Relaxed structures: Ga3P2As

Films of Ga3P2As with (010) faces were cut to different thicknesses. Each has the bulk's composition, and bare surfaces. Indices refer to the conventional cell of the ordered crystal (Cc). On the cubic axes of the simpler crystal in which P and As aren't told apart, (010) is of the type {110}. The in-plane lattice was held at the bulk's, and all atoms relaxed.

Ga3P2As (Cc), relaxed in HSE06:
{"group": "Cc", "cell": {"a": 6.779, "b": 11.744, "c": 6.777, "beta": 109.44}, "sites": [["As", "4a", 0.125, 0.0843, 0.1247], ["Ga", "4a", 0.2418, 0.417, 0.4965], ["Ga", "4a", 0.2529, 0.2546, 0.9973], ["Ga", "4a", 0.2555, 0.0881, 0.5062], ["P", "4a", 0.1248, 0.2518, 0.6252], ["P", "4a", 0.1251, 0.417, 0.125]]}

Ga3P2As (Cc), relaxed in r2SCAN+D4:
{"group": "Cc", "cell": {"a": 6.734, "b": 11.666, "c": 6.733, "beta": 109.44}, "sites": [["As", "4a", 0.1249, 0.0843, 0.1247], ["Ga", "4a", 0.2417, 0.417, 0.4965], ["Ga", "4a", 0.2529, 0.2546, 0.9973], ["Ga", "4a", 0.2555, 0.0881, 0.5062], ["P", "4a", 0.1248, 0.2518, 0.6253], ["P", "4a", 0.1252, 0.417, 0.125]]}

The (010) surface of Ga3P2As (Cc), 5.8 Å film, relaxed in HSE06:
12
Lattice="6.7772 -0.0005 0 -2.2554 6.3923 0 0 0 16.9054" pbc="T T F"
As 0.543 0.815 6.216
P 2.836 3.988 6.345
Ga 2.689 1.727 6.864
Ga 4.919 4.879 6.864
Ga 1.86 4.679 8.441
P 4.107 0.691 8.453
Ga -0.401 1.483 8.464
P -0.41 3.887 8.453
Ga 2.658 1.683 10.042
Ga 4.95 4.923 10.042
P 0.575 0.792 10.56
As 2.804 4.011 10.689

The (010) surface of Ga3P2As (Cc), 5.8 Å film, relaxed in PBEsol:
12
Lattice="6.7453 0 0 -2.2443 6.3624 0 0 0 16.9054" pbc="T T F"
As 0.534 0.815 6.209
P 2.814 3.976 6.345
Ga 2.672 1.721 6.882
Ga 4.893 4.86 6.882
Ga 1.865 4.648 8.446
P 4.096 0.681 8.453
Ga -0.386 1.467 8.459
P -0.398 3.862 8.453
Ga 2.642 1.679 10.024
Ga 4.922 4.902 10.024
P 0.564 0.794 10.56
As 2.785 3.996 10.696

The (010) surface of Ga3P2As (Cc), 5.8 Å film, relaxed in r2SCAN:
12
Lattice="6.7598 -0.0005 0 -2.2496 6.3758 0 0 0 16.9054" pbc="T T F"
As 0.543 0.812 6.218
P 2.829 3.978 6.35
Ga 2.681 1.723 6.866
Ga 4.906 4.867 6.866
Ga 1.855 4.667 8.443
P 4.096 0.689 8.453
Ga -0.4 1.479 8.463
P -0.409 3.877 8.453
Ga 2.651 1.68 10.039
Ga 4.936 4.91 10.039
P 0.573 0.79 10.556
As 2.798 3.999 10.687

The (010) surface of Ga3P2As (Cc), 5.8 Å film, relaxed in r2SCAN+D4:
12
Lattice="6.733 -0.0005 0 -2.2407 6.3505 0 0 0 16.9054" pbc="T T F"
As 0.537 0.811 6.215
P 2.814 3.964 6.349
Ga 2.672 1.714 6.866
Ga 4.889 4.847 6.866
Ga 1.851 4.646 8.444
P 4.08 0.686 8.453
Ga -0.395 1.471 8.461
P -0.407 3.861 8.453
Ga 2.643 1.672 10.04
Ga 4.918 4.889 10.04
P 0.567 0.789 10.556
As 2.783 3.986 10.69

The (010) surface of Ga3P2As (Cc), 11.7 Å film, relaxed in HSE06:
24
Lattice="6.7772 -0.0005 0 -2.2554 6.3923 0 0 0 22.7501" pbc="T T F"
As 0.502 0.848 6.232
P 2.796 4.012 6.3
Ga 4.831 4.932 6.931
Ga 2.613 1.791 6.952
Ga 1.742 4.76 8.294
Ga -0.495 1.553 8.393
P -0.482 3.937 8.444
P 4.037 0.741 8.476
As 2.879 3.954 10.344
P 0.629 0.755 10.362
Ga 2.892 1.498 10.439
Ga -1.594 4.777 10.382
Ga -0.496 1.498 12.311
P 4.018 0.755 12.388
As -0.509 3.954 12.406
Ga 1.795 4.777 12.368
P 0.649 0.741 14.274
P 2.907 3.937 14.307
Ga 2.894 1.552 14.357
Ga -1.647 4.76 14.456
Ga 6.001 1.79 15.798
Ga 1.442 4.932 15.819
As 3.89 0.848 16.518
P -0.593 4.012 16.451

The (010) surface of Ga3P2As (Cc), 11.7 Å film, relaxed in PBEsol:
24
Lattice="6.7453 0 0 -2.2443 6.3624 0 0 0 22.7501" pbc="T T F"
As 0.492 0.85 6.249
P 2.777 3.998 6.31
Ga 2.593 1.788 6.988
Ga 4.8 4.915 6.966
Ga 1.737 4.736 8.305
Ga -0.487 1.542 8.412
P 4.024 0.734 8.491
P -0.475 3.915 8.457
As 2.867 3.934 10.346
P 0.63 0.75 10.367
Ga 2.881 1.488 10.443
Ga -1.583 4.753 10.384
Ga -0.491 1.488 12.307
P 4.003 0.75 12.383
As -0.505 3.934 12.404
Ga 1.79 4.753 12.366
P 0.651 0.734 14.259
Ga 2.886 1.542 14.338
P 2.898 3.915 14.293
Ga -1.636 4.736 14.445
Ga 5.966 1.788 15.762
Ga 1.427 4.915 15.784
P -0.596 3.998 16.44
As 3.865 0.85 16.501

The (010) surface of Ga3P2As (Cc), 11.7 Å film, relaxed in r2SCAN:
24
Lattice="6.7598 -0.0005 0 -2.2496 6.3758 0 0 0 22.7501" pbc="T T F"
As 0.5 0.846 6.246
P 2.788 4.002 6.313
Ga 4.818 4.92 6.939
Ga 2.605 1.786 6.96
Ga 1.738 4.747 8.305
Ga -0.494 1.549 8.404
P -0.481 3.927 8.447
P 4.027 0.739 8.48
As 2.873 3.943 10.35
P 0.629 0.753 10.366
Ga 2.885 1.494 10.44
Ga -1.589 4.764 10.382
Ga -0.495 1.494 12.31
P 4.009 0.752 12.384
As -0.507 3.943 12.4
Ga 1.79 4.764 12.368
P 0.647 0.739 14.27
Ga 2.886 1.549 14.346
P 2.899 3.927 14.303
Ga -1.642 4.748 14.445
Ga 5.985 1.786 15.79
Ga 1.438 4.92 15.811
P -0.591 4.003 16.437
As 3.88 0.846 16.504

The (010) surface of Ga3P2As (Cc), 11.7 Å film, relaxed in r2SCAN+D4:
24
Lattice="6.733 -0.0005 0 -2.2407 6.3505 0 0 0 22.7501" pbc="T T F"
As 0.494 0.846 6.253
P 2.774 3.989 6.32
Ga 4.799 4.901 6.95
Ga 2.595 1.778 6.971
Ga 1.733 4.727 8.314
Ga -0.49 1.542 8.413
P 4.011 0.736 8.491
P -0.479 3.912 8.458
P 0.627 0.749 10.369
Ga 2.875 1.487 10.445
As 2.862 3.927 10.353
Ga -1.582 4.745 10.387
Ga -0.492 1.488 12.305
P 3.994 0.749 12.381
As -0.504 3.927 12.398
Ga 1.784 4.744 12.363
P 0.644 0.736 14.259
Ga 2.876 1.541 14.337
P 2.888 3.911 14.292
Ga -1.634 4.728 14.436
Ga 5.961 1.778 15.779
Ga 1.433 4.901 15.8
P -0.593 3.989 16.43
As 3.86 0.846 16.497

The (010) surface of Ga3P2As (Cc), 17.5 Å film, relaxed in HSE06:
36
Lattice="6.7772 -0.0005 0 -2.2554 6.3923 0 0 0 28.5947" pbc="T T F"
As 0.477 0.864 6.218
P 2.771 4.031 6.293
Ga 2.589 1.806 6.931
Ga 4.809 4.948 6.916
Ga 1.723 4.774 8.294
Ga -0.516 1.567 8.384
P -0.503 3.952 8.429
P 4.015 0.756 8.452
P 0.604 0.773 10.356
Ga 2.866 1.516 10.404
As 2.854 3.973 10.352
Ga -1.62 4.796 10.359
P 4.002 0.766 12.341
Ga -0.52 1.511 12.318
As -0.516 3.96 12.367
Ga 1.776 4.794 12.393
Ga 2.842 1.587 14.238
P 0.61 0.767 14.269
P 2.871 3.963 14.325
Ga -1.675 4.784 14.356
As 4.001 0.763 16.227
Ga -0.485 1.598 16.202
P -0.514 3.962 16.254
Ga 1.741 4.707 16.277
As 0.593 0.777 18.243
Ga 2.896 1.599 18.236
P 2.865 3.969 18.239
Ga -1.65 4.712 18.19
P -0.501 3.952 20.143
P 4.013 0.756 20.166
Ga 1.745 4.763 20.211
Ga -0.538 1.578 20.301
Ga 2.549 1.752 21.679
Ga 4.85 5.002 21.664
P 0.511 0.835 22.302
As 2.738 4.06 22.377

The (010) surface of Ga3P2As (Cc), 17.5 Å film, relaxed in PBEsol:
36
Lattice="6.7453 0 0 -2.2443 6.3624 0 0 0 28.5947" pbc="T T F"
As 0.466 0.867 6.248
P 2.751 4.017 6.318
Ga 2.569 1.804 6.981
Ga 4.778 4.931 6.965
Ga 1.718 4.749 8.32
Ga -0.509 1.557 8.416
P 4.001 0.75 8.48
P -0.496 3.931 8.456
P 0.604 0.768 10.375
Ga 2.854 1.506 10.422
As 2.842 3.953 10.369
Ga -1.61 4.773 10.375
P 3.986 0.761 12.35
Ga -0.516 1.501 12.326
As -0.511 3.939 12.378
Ga 1.771 4.771 12.404
Ga 2.829 1.58 14.236
P 0.61 0.762 14.268
P 2.86 3.944 14.327
Ga -1.666 4.761 14.359
As 3.984 0.758 16.216
Ga -0.479 1.59 16.19
P -0.509 3.942 16.245
Ga 1.735 4.682 16.269
As 0.591 0.772 18.225
Ga 2.885 1.592 18.22
P 2.854 3.949 18.22
Ga -1.641 4.688 18.173
P 3.998 0.749 20.139
P -0.493 3.931 20.115
Ga 1.742 4.738 20.179
Ga -0.532 1.568 20.275
Ga 2.527 1.75 21.63
Ga 4.819 4.985 21.614
P 0.5 0.836 22.277
As 2.716 4.048 22.346

The (010) surface of Ga3P2As (Cc), 17.5 Å film, relaxed in r2SCAN:
36
Lattice="6.7598 -0.0005 0 -2.2496 6.3758 0 0 0 28.5947" pbc="T T F"
As 0.475 0.863 6.239
P 2.764 4.021 6.314
Ga 2.581 1.802 6.947
Ga 4.796 4.936 6.933
Ga 1.719 4.761 8.312
Ga -0.515 1.564 8.401
P -0.502 3.943 8.441
P 4.005 0.754 8.463
P 0.603 0.77 10.367
Ga 2.859 1.512 10.413
As 2.848 3.962 10.364
Ga -1.616 4.783 10.368
P 3.993 0.763 12.345
Ga -0.518 1.507 12.323
As -0.514 3.949 12.372
Ga 1.772 4.781 12.399
Ga 2.835 1.583 14.238
P 0.609 0.765 14.269
P 2.865 3.953 14.326
Ga -1.67 4.771 14.356
As 3.991 0.761 16.223
Ga -0.483 1.594 16.196
P -0.512 3.951 16.249
Ga 1.737 4.695 16.271
As 0.593 0.774 18.23
Ga 2.889 1.595 18.226
P 2.858 3.958 18.228
Ga -1.646 4.7 18.181
P -0.5 3.942 20.131
P 4.003 0.754 20.154
Ga 1.74 4.751 20.193
Ga -0.536 1.573 20.283
Ga 4.836 4.989 21.647
Ga 2.541 1.749 21.662
P 0.509 0.833 22.281
As 2.73 4.05 22.355

The (010) surface of Ga3P2As (Cc), 17.5 Å film, relaxed in r2SCAN+D4:
36
Lattice="6.733 -0.0005 0 -2.2407 6.3505 0 0 0 28.5947" pbc="T T F"
As 0.468 0.862 6.258
P 2.749 4.008 6.333
Ga 2.571 1.794 6.97
Ga 4.777 4.917 6.955
Ga 1.714 4.741 8.333
Ga -0.512 1.557 8.422
P 3.989 0.751 8.486
P -0.5 3.927 8.463
P 0.601 0.767 10.381
Ga 2.848 1.506 10.429
As 2.837 3.946 10.38
Ga -1.608 4.764 10.384
Ga -0.516 1.501 12.33
P 3.978 0.76 12.353
As -0.511 3.933 12.38
Ga 1.766 4.762 12.407
Ga 2.824 1.576 14.238
P 0.608 0.761 14.269
P 2.854 3.936 14.326
Ga -1.663 4.752 14.357
As 3.976 0.757 16.214
Ga -0.481 1.587 16.188
P -0.509 3.935 16.242
Ga 1.731 4.676 16.265
As 0.591 0.771 18.215
Ga 2.879 1.588 18.21
P 2.847 3.942 18.213
Ga -1.639 4.681 18.166
P 3.987 0.751 20.132
P -0.498 3.927 20.109
Ga 1.734 4.732 20.173
Ga -0.533 1.566 20.262
Ga 2.531 1.742 21.64
Ga 4.817 4.969 21.625
P 0.502 0.833 22.262
As 2.714 4.037 22.336
